Crystal record: CdTiCo6C2 (P4/mmm)

CdTiCo6C2 was derived from MgTiCo6C2 (P4/mmm; itself made from ScCo3C by substitution) by replacing Mg by Cd.

Method
We optimised the atoms and lattice with plane-wave PBEsol in GPAW, keeping the symmetry. For comparison we relaxed it with the machine-learned potential MACE-MPA-0 and r2SCAN (our DFT code).

Computing times, on virtual CPUs of a shared Intel Xeon (Granite Rapids) server
Method | k-points | One run
PBEsol (GPAW) | 9×9×5 | 85 s on 6 CPUs
r2SCAN (our DFT code) | 9×9×5 | not given
MACE-MPA-0 | n/a | under 1 s on 1 CPU
One run is the wall time to compute the 10-atom cell from scratch, at fixed geometry with those k-points, plus any analysis of its bands, orbitals and charges, which differs between methods.

The density of states is a broadened average over interpolated bands, and can be 20% or more from the value at the Fermi level itself. The orbitals' densities at the program's own Fermi level add up to more than the PBEsol density of states. Two such values in three are over 10% too low, and some by half. The properties listed below are for a state with no moment on Co. The formation energy's elemental references include diamond-cubic C.

Structure
Tetragonal, P4/mmm (No. 123), with a = 3.737 Å, c = 7.527 Å
C 2h (1/2, 1/2, 0.253)
Cd 1b (0, 0, 1/2)
Ti 1a (0, 0, 0)
Co 1c (1/2, 1/2, 0), 4i (0, 1/2, 0.231), 1d (1/2, 1/2, 1/2)

Properties
Property | PBEsol | MACE-MPA-0 | r2SCAN
Formation energy (eV/atom) | −0.147 | −0.078 | 0.021
Volume per atom (Å³) | 10.51 | 10.85 | 10.55
Bulk modulus (GPa) | n/a | 206 | n/a
Density of states at E_F (states/eV per atom) | 0.53 | n/a | 0.51
Shear modulus (GPa) | n/a | 87 | n/a

It has no band gap in PBEsol, and the states at the Fermi level are mainly Co d.

Stability
At 0 K, MACE-MPA-0 finds no imaginary vibration in a supercell of 40 atoms.